Relaxed structures: Ge2Sb2Se5

A uniaxial stress strained Ge2Sb2Se5 along [1-100]. Positive strain is tensile. The atoms and the rest of the lattice relaxed, so that the only stress is the imposed one.

Ge2Sb2Se5 (P-3m1), relaxed in rev-vdW-DF2 (VASP):
{"group": "P-3m1", "cell": {"a": 4.009, "c": 32.702}, "sites": [["Ge", "2c", 0, 0, 0.4202], ["Ge", "2d", "1/3", "2/3", 0.1966], ["Sb", "2c", 0, 0, 0.089], ["Sb", "2d", "1/3", "2/3", 0.6954], ["Se", "2c", 0, 0, 0.2463], ["Se", "2d", "1/3", "2/3", 0.0407], ["Se", "2d", "1/3", "2/3", 0.3535], ["Se", "2d", "1/3", "2/3", 0.5405], ["Se", "2d", "1/3", "2/3", 0.8521]]}

Ge2Sb2Se5 (P-3m1), -1% uniaxial strain along [1-100], relaxed in rev-vdW-DF2 (VASP):
{"group": "C2/m", "cell": {"a": 6.874, "b": 4.023, "c": 32.807, "beta": 90.37}, "sites": [["Ge", "4i", 0.0014, 0, 0.5798], ["Ge", "4i", 0.1664, 0.5, 0.8034], ["Sb", "4i", 0.0004, 0, 0.089], ["Sb", "4i", 0.1664, 0.5, 0.3045], ["Se", "4i", 0.0001, 0, 0.7537], ["Se", "4i", 0.1659, 0.5, 0.4595], ["Se", "4i", 0.1662, 0.5, 0.1479], ["Se", "4i", 0.1669, 0.5, 0.9594], ["Se", "4i", 0.167, 0.5, 0.6464]]}

Ge2Sb2Se5 (P-3m1), -0.5% uniaxial strain along [1-100], relaxed in rev-vdW-DF2 (VASP):
{"group": "C2/m", "cell": {"a": 6.908, "b": 4.014, "c": 32.761, "beta": 90.17}, "sites": [["Ge", "4i", 0.0005, 0, 0.5798], ["Ge", "4i", 0.1666, 0.5, 0.8034], ["Sb", "4i", 0.0002, 0, 0.089], ["Sb", "4i", 0.1665, 0.5, 0.3046], ["Se", "4i", 0, 0, 0.2463], ["Se", "4i", 0.1665, 0.5, 0.4595], ["Se", "4i", 0.1666, 0.5, 0.1478], ["Se", "4i", 0.1667, 0.5, 0.9593], ["Se", "4i", 0.1667, 0.5, 0.6465]]}

Ge2Sb2Se5 (P-3m1), +0.5% uniaxial strain along [1-100], relaxed in rev-vdW-DF2 (VASP):
{"group": "C2/m", "cell": {"a": 6.977, "b": 4.004, "c": 32.642, "beta": 90.11}, "sites": [["Ge", "4i", 0.0021, 0, 0.5796], ["Ge", "4i", 0.1658, 0.5, 0.197], ["Sb", "4i", 0.0002, 0, 0.9107], ["Sb", "4i", 0.1681, 0.5, 0.6951], ["Se", "4i", 0.001, 0, 0.7532], ["Se", "4i", 0.1653, 0.5, 0.3539], ["Se", "4i", 0.1665, 0.5, 0.0412], ["Se", "4i", 0.1673, 0.5, 0.8517], ["Se", "4i", 0.1684, 0.5, 0.5403]]}

Ge2Sb2Se5 (P-3m1), +1% uniaxial strain along [1-100], relaxed in rev-vdW-DF2 (VASP):
{"group": "C2/m", "cell": {"a": 7.012, "b": 3.999, "c": 32.59, "beta": 90.24}, "sites": [["Ge", "4i", 0.0032, 0, 0.5795], ["Ge", "4i", 0.1661, 0.5, 0.1971], ["Sb", "4i", 0.0005, 0, 0.0895], ["Sb", "4i", 0.1685, 0.5, 0.695], ["Se", "4i", 0.0011, 0, 0.7531], ["Se", "4i", 0.1648, 0.5, 0.3539], ["Se", "4i", 0.1668, 0.5, 0.0414], ["Se", "4i", 0.1672, 0.5, 0.8515], ["Se", "4i", 0.1693, 0.5, 0.5403]]}

Ge2Sb2Se5 (P-3m1), +1% uniaxial strain along [1-100], other dimensions held, relaxed in rev-vdW-DF2 (VASP):
{"group": "C2/m", "cell": {"a": 7.012, "b": 4.009, "c": 32.697, "beta": 90.0}, "sites": [["Ge", "4i", 0.0037, 0, 0.9204], ["Ge", "4i", 0.1669, 0.5, 0.3029], ["Sb", "4i", 0.0024, 0, 0.4102], ["Sb", "4i", 0.1688, 0.5, 0.8048], ["Se", "4i", 0.0007, 0, 0.7469], ["Se", "4i", 0.1639, 0.5, 0.1464], ["Se", "4i", 0.1661, 0.5, 0.6486], ["Se", "4i", 0.1692, 0.5, 0.4581], ["Se", "4i", 0.1703, 0.5, 0.9595]]}
